Relaxed structures: La9In3C2

One point defect at a time was put into La9In3C2: C vacancy; La vacancy (14-fold site); N interstitial. The perfect cell has 28 atoms. Its lattice was held, and the atoms relaxed.

La9In3C2 (P-3m1), relaxed in r2SCAN:
{"group": "P-3m1", "cell": {"a": 7.326, "c": 9.032}, "sites": [["C", "2d", "1/3", "2/3", 0.1851], ["In", "1a", 0, 0, 0], ["In", "2d", "1/3", "2/3", 0.6677], ["La", "3e", 0, 0.5, 0], ["La", "6i", 0.1683, 0.3366, 0.3259]]}

La9In3C2 (P-3m1), relaxed in PBEsol:
{"group": "P-3m1", "cell": {"a": 7.171, "c": 8.84}, "sites": [["C", "2d", "1/3", "2/3", 0.1853], ["In", "1a", 0, 0, 0], ["In", "2d", "1/3", "2/3", 0.6667], ["La", "3e", 0, 0.5, 0], ["La", "6i", 0.1672, 0.3344, 0.3289]]}

La9In3C2 (P-3m1), relaxed in r2SCAN+SOC:
{"group": "P-3m1", "cell": {"a": 7.328, "c": 9.03}, "sites": [["C", "2d", "1/3", "2/3", 0.8152], ["In", "1a", 0, 0, 0], ["In", "2d", "1/3", "2/3", 0.3322], ["La", "3e", 0, 0.5, 0], ["La", "6i", 0.1684, 0.3368, 0.6739]]}

A neutral C vacancy in La9In3C2 (P-3m1), 28-atom cell, relaxed in r2SCAN:
27
Lattice="7.3264 0 0 -3.6632 6.3448 0 0 0 18.0645" pbc="T T T"
In 0 0 0.042
La 3.663 0.055 0.014
La 1.879 3.145 0.014
La 5.447 3.145 0.014
La 0 2.108 2.99
In 3.663 2.115 2.993
La -1.838 5.291 2.99
La 1.838 5.291 2.99
La 1.872 1.081 6.008
La 5.454 1.081 6.008
In 0 4.23 5.974
La 3.663 4.183 6.008
C 3.663 2.115 7.4
In 0 0 9.001
La 3.663 0.007 8.999
La 1.838 3.169 8.999
La 5.489 3.169 8.999
C 0 4.23 10.696
La 0 2.138 11.973
In 3.663 2.115 12.036
La -1.812 5.276 11.973
La 1.812 5.276 11.973
La 1.859 1.074 15.135
La 5.467 1.074 15.135
In 0 4.23 15.079
La 3.663 4.198 15.135
C 3.663 2.115 16.522

A neutral C vacancy in La9In3C2 (P-3m1), 28-atom cell, relaxed in PBEsol:
27
Lattice="7.171 0 0 -3.5855 6.2102 0 0 0 17.6807" pbc="T T T"
In 0 0 0.034
La 3.585 0.034 0.01
La 1.822 3.088 0.01
La 5.349 3.088 0.01
La 0 2.062 2.92
In 3.585 2.07 2.926
La -1.8 5.179 2.92
La 1.8 5.179 2.92
In 0 4.14 5.845
La 1.812 1.046 5.866
La 5.359 1.046 5.866
La 3.585 4.118 5.866
C 3.585 2.07 7.222
In 0 0 8.818
La 3.585 0.002 8.812
La 1.795 3.104 8.812
La 5.376 3.104 8.812
C 0 4.14 10.474
La 0 2.078 11.748
La -1.786 5.171 11.748
La 1.786 5.171 11.748
In 3.585 2.07 11.79
La 1.807 1.043 14.807
La 5.364 1.043 14.807
In 0 4.14 14.752
La 3.585 4.123 14.807
C 3.585 2.07 16.176

A neutral C vacancy in La9In3C2 (P-3m1), 28-atom cell, relaxed in r2SCAN+SOC:
27
Lattice="7.3281 0 0 -3.6641 6.3464 0 0 0 18.0599" pbc="T T T"
In 0 0 0.041
La 3.664 0.056 0.014
La 1.88 3.145 0.014
La 5.448 3.145 0.014
La 0 2.108 2.988
In 3.664 2.115 2.992
La -1.839 5.292 2.988
La 1.838 5.292 2.988
La 1.873 1.081 6.007
La 5.455 1.081 6.007
In 0 4.231 5.972
La 3.664 4.184 6.007
C 3.664 2.115 7.4
In 0 0 8.999
La 3.664 0.007 8.997
La 1.838 3.17 8.997
La 5.49 3.17 8.997
C 0 4.231 10.691
La 0 2.139 11.972
In 3.664 2.115 12.033
La -1.811 5.277 11.972
La 1.811 5.277 11.972
La 1.861 1.074 15.129
La 5.467 1.074 15.129
In 0 4.231 15.076
La 3.664 4.198 15.129
C 3.664 2.115 16.519

A neutral La vacancy (14-fold site) in La9In3C2 (P-3m1), 28-atom cell, relaxed in r2SCAN:
{"group": "C2/m", "cell": {"a": 12.69, "b": 7.326, "c": 18.065, "beta": 90.0}, "sites": [["C", "4i", 0.1715, 0.5, 0.408], ["C", "4i", 0.179, 0.5, 0.9062], ["In", "2a", 0, 0, 0], ["In", "2c", 0, 0, 0.5], ["In", "4i", 0.163, 0.5, 0.6645], ["In", "4i", 0.1869, 0.5, 0.1716], ["La", "2d", 0, 0.5, 0.5], ["La", "4e", 0.25, 0.25, 0], ["La", "4f", 0.25, 0.25, 0.5], ["La", "4i", 0.1627, 0, 0.6647], ["La", "4i", 0.1779, 0, 0.1744], ["La", "8j", 0.0655, 0.2655, 0.8536], ["La", "8j", 0.0835, 0.2629, 0.3344]]}

A neutral La vacancy (14-fold site) in La9In3C2 (P-3m1), 28-atom cell, relaxed in PBEsol:
{"group": "C2/m", "cell": {"a": 12.42, "b": 7.171, "c": 17.681, "beta": 90.0}, "sites": [["C", "4i", 0.1716, 0.5, 0.4075], ["C", "4i", 0.1812, 0.5, 0.9053], ["In", "2a", 0, 0, 0], ["In", "2c", 0, 0, 0.5], ["In", "4i", 0.1642, 0.5, 0.6667], ["In", "4i", 0.1861, 0.5, 0.1707], ["La", "2d", 0, 0.5, 0.5], ["La", "4e", 0.25, 0.25, 0], ["La", "4f", 0.25, 0.25, 0.5], ["La", "4i", 0.1614, 0, 0.6654], ["La", "4i", 0.1692, 0, 0.1728], ["La", "8j", 0.0674, 0.2659, 0.8499], ["La", "8j", 0.0828, 0.2589, 0.3344]]}

A neutral La vacancy (14-fold site) in La9In3C2 (P-3m1), 28-atom cell, relaxed in r2SCAN+SOC:
{"group": "C2/m", "cell": {"a": 12.693, "b": 7.328, "c": 18.06, "beta": 90.0}, "sites": [["C", "4i", 0.1715, 0.5, 0.4081], ["C", "4i", 0.1788, 0.5, 0.9063], ["In", "2a", 0, 0, 0], ["In", "2c", 0, 0, 0.5], ["In", "4i", 0.1628, 0.5, 0.6645], ["In", "4i", 0.187, 0.5, 0.1716], ["La", "2d", 0, 0.5, 0.5], ["La", "4e", 0.25, 0.25, 0], ["La", "4f", 0.25, 0.25, 0.5], ["La", "4i", 0.1628, 0, 0.6648], ["La", "4i", 0.1784, 0, 0.1745], ["La", "8j", 0.0653, 0.2655, 0.8537], ["La", "8j", 0.0837, 0.2627, 0.3344]]}

A neutral N interstitial in La9In3C2 (P-3m1), 28-atom cell, relaxed in r2SCAN:
{"group": "P-3m1", "cell": {"a": 7.326, "c": 18.065}, "sites": [["C", "2d", "1/3", "2/3", 0.3464], ["C", "2d", "1/3", "2/3", 0.8316], ["In", "2c", 0, 0, 0.2492], ["In", "2d", "1/3", "2/3", 0.0829], ["In", "2d", "1/3", "2/3", 0.5838], ["La", "6i", 0.0024, 0.5012, 0.7516], ["La", "6i", 0.1656, 0.3313, 0.9175], ["La", "6i", 0.1677, 0.3355, 0.4129], ["N", "1a", 0, 0, 0]]}

A neutral N interstitial in La9In3C2 (P-3m1), 28-atom cell, relaxed in PBEsol:
{"group": "P-3m1", "cell": {"a": 7.171, "c": 17.681}, "sites": [["C", "2d", "1/3", "2/3", 0.3472], ["C", "2d", "1/3", "2/3", 0.8309], ["In", "2c", 0, 0, 0.2503], ["In", "2d", "1/3", "2/3", 0.0832], ["In", "2d", "1/3", "2/3", 0.5832], ["La", "6i", 0.0006, 0.5003, 0.7497], ["La", "6i", 0.1656, 0.3313, 0.9171], ["La", "6i", 0.1663, 0.3326, 0.4153], ["N", "1a", 0, 0, 0]]}

A neutral N interstitial in La9In3C2 (P-3m1), 28-atom cell, relaxed in r2SCAN+SOC:
{"group": "P-3m1", "cell": {"a": 7.328, "c": 18.06}, "sites": [["C", "2d", "1/3", "2/3", 0.3461], ["C", "2d", "1/3", "2/3", 0.8318], ["In", "2c", 0, 0, 0.2492], ["In", "2d", "1/3", "2/3", 0.083], ["In", "2d", "1/3", "2/3", 0.5837], ["La", "6i", 0.0024, 0.5012, 0.7516], ["La", "6i", 0.1656, 0.3313, 0.9176], ["La", "6i", 0.1679, 0.3358, 0.413], ["N", "1a", 0, 0, 0]]}
